Relaxed structures: InGaAlN3

One point defect at a time was put into InGaAlN3: Al vacancy (site 1 of 2); In vacancy (site 1 of 2). The perfect cell has 24 atoms. Its lattice was held, and the atoms relaxed.

A neutral Al vacancy (site 1 of 2) in InGaAlN3 (Cm), 24-atom cell, spin-polarized, relaxed in PBE:
23
Lattice="0 6.5818 0 -5.7471 -3.2909 0.0002 2.8558 -1.6455 8.0777" pbc="T T T"
In -2.776 1.683 0.043
In -2.772 4.907 0.047
N -0.017 0.008 1.961
N -2.862 -1.657 2.165
N -2.866 1.653 2.154
N -0.005 3.281 2.361
Ga -4.764 -1.679 2.729
Ga -1.92 0.002 2.692
Ga -4.782 1.672 2.668
Ga -1.945 3.284 2.747
N -2.096 0.011 4.604
N 1.033 4.941 4.643
N 1.087 1.628 4.742
N -2.111 3.276 4.657
Al -3.854 -3.328 5.327
Al -3.847 0.031 5.29
In -1.021 -1.645 5.357
In -0.984 1.64 5.374
N 1.947 -0.259 7.197
N 1.95 3.567 7.175
N -0.981 -1.643 7.446
N -1.107 1.65 7.489
Al -2.863 1.657 8.075

A neutral In vacancy (site 1 of 2) in InGaAlN3 (Cm), 24-atom cell, spin-polarized, relaxed in PBE:
23
Lattice="0 6.5818 0 -5.7471 -3.2909 0.0002 2.8558 -1.6455 8.0777" pbc="T T T"
Al -0.056 -0.002 0.015
Al -0.052 3.298 0.005
In -2.813 4.946 0.048
N -0.056 0.002 1.984
N -0.043 3.292 1.971
N -2.894 -1.642 2.163
N -2.912 1.651 2.24
Ga -1.945 -0.004 2.681
Ga 0.94 1.646 2.701
Ga -1.932 3.298 2.666
Ga 0.914 4.938 2.669
N -2.076 0.006 4.616
N -2.037 3.268 4.596
N 1.108 1.638 4.719
N 1.102 4.937 4.706
Al -3.775 -3.297 5.352
In -0.957 -1.632 5.371
Al -3.807 0 5.359
In -0.946 1.616 5.402
N 2.211 0.001 7.277
N 2.052 3.295 7.33
N -1.191 -1.708 7.466
N -1.19 1.716 7.492
